Relaxed structures: ScPdIn5

In ScPdIn5, one Sc atom in 4 was replaced by Zr, Hf or Ta. All runs used one cell of 28 atoms, in which the atoms and the lattice relaxed.

ScPdIn5 (P4/mmm), relaxed in HSE12:
{"group": "P4/mmm", "cell": {"a": 4.64, "c": 7.235}, "sites": [["In", "1c", 0.5, 0.5, 0], ["In", "4i", 0, 0.5, 0.2901], ["Pd", "1b", 0, 0, 0.5], ["Sc", "1a", 0, 0, 0]]}

ScPdIn5 (P4/mmm), relaxed in HSE06:
{"group": "P4/mmm", "cell": {"a": 4.65, "c": 7.246}, "sites": [["In", "1c", 0.5, 0.5, 0], ["In", "4i", 0, 0.5, 0.29], ["Pd", "1b", 0, 0, 0.5], ["Sc", "1a", 0, 0, 0]]}

Zr substituting for Sc in ScPdIn5 (P4/mmm), 1 in 4, relaxed in r2SCAN:
{"group": "I4/mmm", "cell": {"a": 9.279, "c": 14.475}, "sites": [["In", "8h", 0.2495, 0.2495, 0.5], ["In", "16n", 0, 0.2496, 0.3551], ["In", "16n", 0, 0.2504, 0.1449], ["Pd", "4d", 0, 0.5, 0.25], ["Pd", "4e", 0, 0, 0.249], ["Sc", "2b", 0, 0, 0.5], ["Sc", "4c", 0, 0.5, 0], ["Zr", "2a", 0, 0, 0]]}

Zr substituting for Sc in ScPdIn5 (P4/mmm), 1 in 4, relaxed in PBEsol:
{"group": "I4/mmm", "cell": {"a": 9.208, "c": 14.362}, "sites": [["In", "8h", 0.2496, 0.2496, 0.5], ["In", "16n", 0, 0.2496, 0.3554], ["In", "16n", 0, 0.2505, 0.1446], ["Pd", "4d", 0, 0.5, 0.25], ["Pd", "4e", 0, 0, 0.2489], ["Sc", "2b", 0, 0, 0.5], ["Sc", "4c", 0, 0.5, 0], ["Zr", "2a", 0, 0, 0]]}

Zr substituting for Sc in ScPdIn5 (P4/mmm), 1 in 4, relaxed in HSE06:
{"group": "I4/mmm", "cell": {"a": 9.287, "c": 14.478}, "sites": [["In", "8h", 0.2496, 0.2496, 0.5], ["In", "16n", 0, 0.2496, 0.355], ["In", "16n", 0, 0.2501, 0.1449], ["Pd", "4d", 0, 0.5, 0.25], ["Pd", "4e", 0, 0, 0.249], ["Sc", "2b", 0, 0, 0.5], ["Sc", "4c", 0, 0.5, 0], ["Zr", "2a", 0, 0, 0]]}

Hf substituting for Sc in ScPdIn5 (P4/mmm), 1 in 4, relaxed in r2SCAN:
{"group": "I4/mmm", "cell": {"a": 9.283, "c": 14.445}, "sites": [["Hf", "2a", 0, 0, 0], ["In", "8h", 0.2499, 0.2499, 0], ["In", "16n", 0, 0.2497, 0.1447], ["In", "16n", 0, 0.2498, 0.3552], ["Pd", "4d", 0, 0.5, 0.25], ["Pd", "4e", 0, 0, 0.2499], ["Sc", "2b", 0, 0, 0.5], ["Sc", "4c", 0, 0.5, 0]]}

Hf substituting for Sc in ScPdIn5 (P4/mmm), 1 in 4, relaxed in PBEsol:
{"group": "I4/mmm", "cell": {"a": 9.212, "c": 14.34}, "sites": [["Hf", "2a", 0, 0, 0], ["In", "8h", 0.2499, 0.2499, 0], ["In", "16n", 0, 0.2497, 0.3556], ["In", "16n", 0, 0.2499, 0.1445], ["Pd", "4d", 0, 0.5, 0.25], ["Pd", "4e", 0, 0, 0.2498], ["Sc", "2b", 0, 0, 0.5], ["Sc", "4c", 0, 0.5, 0]]}

Hf substituting for Sc in ScPdIn5 (P4/mmm), 1 in 4, relaxed in HSE06:
{"group": "I4/mmm", "cell": {"a": 9.295, "c": 14.454}, "sites": [["Hf", "2a", 0, 0, 0], ["In", "8h", 0.2499, 0.2499, 0], ["In", "16n", 0, 0.2497, 0.3552], ["In", "16n", 0, 0.2498, 0.1448], ["Pd", "4d", 0, 0.5, 0.25], ["Pd", "4e", 0, 0, 0.2499], ["Sc", "2b", 0, 0, 0.5], ["Sc", "4c", 0, 0.5, 0]]}

Ta substituting for Sc in ScPdIn5 (P4/mmm), 1 in 4, relaxed in r2SCAN:
{"group": "I4/mmm", "cell": {"a": 9.265, "c": 14.379}, "sites": [["In", "8h", 0.2496, 0.2496, 0], ["In", "16n", 0, 0.2483, 0.1432], ["In", "16n", 0, 0.2499, 0.355], ["Pd", "4d", 0, 0.5, 0.25], ["Pd", "4e", 0, 0, 0.2493], ["Sc", "2b", 0, 0, 0.5], ["Sc", "4c", 0, 0.5, 0], ["Ta", "2a", 0, 0, 0]]}

Ta substituting for Sc in ScPdIn5 (P4/mmm), 1 in 4, relaxed in PBEsol:
{"group": "I4/mmm", "cell": {"a": 9.193, "c": 14.293}, "sites": [["In", "8h", 0.2494, 0.2494, 0], ["In", "16n", 0, 0.2485, 0.1432], ["In", "16n", 0, 0.2499, 0.3554], ["Pd", "4d", 0, 0.5, 0.25], ["Pd", "4e", 0, 0, 0.2494], ["Sc", "2b", 0, 0, 0.5], ["Sc", "4c", 0, 0.5, 0], ["Ta", "2a", 0, 0, 0]]}

Ta substituting for Sc in ScPdIn5 (P4/mmm), 1 in 4, relaxed in HSE12:
{"group": "I4/mmm", "cell": {"a": 9.25, "c": 14.371}, "sites": [["In", "8h", 0.2495, 0.2495, 0], ["In", "16n", 0, 0.2484, 0.1434], ["In", "16n", 0, 0.2498, 0.3549], ["Pd", "4d", 0, 0.5, 0.25], ["Pd", "4e", 0, 0, 0.249], ["Sc", "2b", 0, 0, 0.5], ["Sc", "4c", 0, 0.5, 0], ["Ta", "2a", 0, 0, 0]]}

Ta substituting for Sc in ScPdIn5 (P4/mmm), 1 in 4, relaxed in HSE06:
{"group": "I4/mmm", "cell": {"a": 9.27, "c": 14.397}, "sites": [["In", "8h", 0.2495, 0.2495, 0], ["In", "16n", 0, 0.2484, 0.1433], ["In", "16n", 0, 0.2499, 0.3549], ["Pd", "4d", 0, 0.5, 0.25], ["Pd", "4e", 0, 0, 0.2491], ["Sc", "2b", 0, 0, 0.5], ["Sc", "4c", 0, 0.5, 0], ["Ta", "2a", 0, 0, 0]]}
